VFeCoSn (F-43m)

This crystal was derived from VFeCoGa (F-43m) by replacing Ga by Si, then replacing Si by Sn.

Method
Our DFT code relaxed the cell in PBEsol, with our DFT code's soft PAW datasets, plane waves to 420 eV, Gaussian smearing of 0.1 eV. That geometry also served for all-electron LDA (FLEUR). A copy was also relaxed with the machine-learned potential SevenNet-l3i5 and r2SCAN-L (VASP).

Computing times, on virtual CPUs of a shared AMD EPYC server
Method | k-points | One run
PBEsol (our DFT code) | 11×11×11 | 39 s on 1 CPU
LDA (FLEUR) | 11×11×11 | not given
r2SCAN (GPAW) | 11×11×11 | not given
r2SCAN-L (VASP) | 11×11×11 | not given
SevenNet-l3i5 | n/a | under 1 s on 1 CPU
PBEsol+DMFT (w2dynamics) | 18×18×18 | not given
One run is the wall time to compute the 4-atom cell from scratch, at fixed geometry with those k-points, plus any analysis of its bands, orbitals and charges, which differs between methods. DMFT's k-points and times are for primitive cells, which can have fewer atoms, and one run covers its bands and all the iterations of its loop.

r2SCAN-L is an orbital-free form of r2SCAN, which takes the density's Laplacian in place of the kinetic energy density. The density of states is a broadened average over interpolated bands, and can be 20% or more from the value at the Fermi level itself. The spins were started parallel, and another order may lie lower.

Structure
The crystal is cubic, F-43m (No. 216), with a = 5.921 Å. Its sites are V 4a (0, 0, 0); Fe 4c (1/4, 1/4, 1/4); Co 4d (1/4, 1/4, 3/4); Sn 4b (0, 0, 1/2).

Properties
Property | Method and value
Formation energy (eV/atom) | PBEsol gives −0.102, SevenNet-l3i5 gives −0.064, r2SCAN-L gives −0.063
Spin moment per atom (μB) | PBEsol gives 0.50, r2SCAN-L gives 0.50, LDA gives 0.49
Volume per atom (Å³) | PBEsol gives 12.97, SevenNet-l3i5 gives 13.57, r2SCAN-L gives 13.43
Bulk modulus (GPa) | PBEsol gives 205
Density of states at E_F (states/eV per atom) | PBEsol gives 0.58, r2SCAN-L gives 0.44, LDA gives 0.67
Shear modulus (GPa) | PBEsol gives 62

It has no band gap in PBEsol, and the states at the Fermi level are mainly V d, Fe d and Co d. The hybrid HSE06 in our DFT code has no result, as its electronic state failed the program's own checks. The hybrid HSE06 in the program VASP has no result, as it failed a test of convergence. Dynamical mean-field theory (PBEsol+DMFT in w2dynamics; U = 7.3 eV and J = 0.88 eV on Co d; U = 6.6 eV and J = 0.82 eV on Fe d; U = 4.9 eV and J = 0.64 eV on V d) describes the paramagnet at 600 K. Such results depend on U and J. The paramagnet is a metal whose quasiparticles are damped, so its mass enhancement is rough. It has a mass enhancement of 2.4 and unscreened d moments of up to 1.0 μB.

Stability
At 0 K, PBEsol finds no imaginary vibration at the zone centre, though SevenNet-l3i5 finds almost no stiffness against one strain.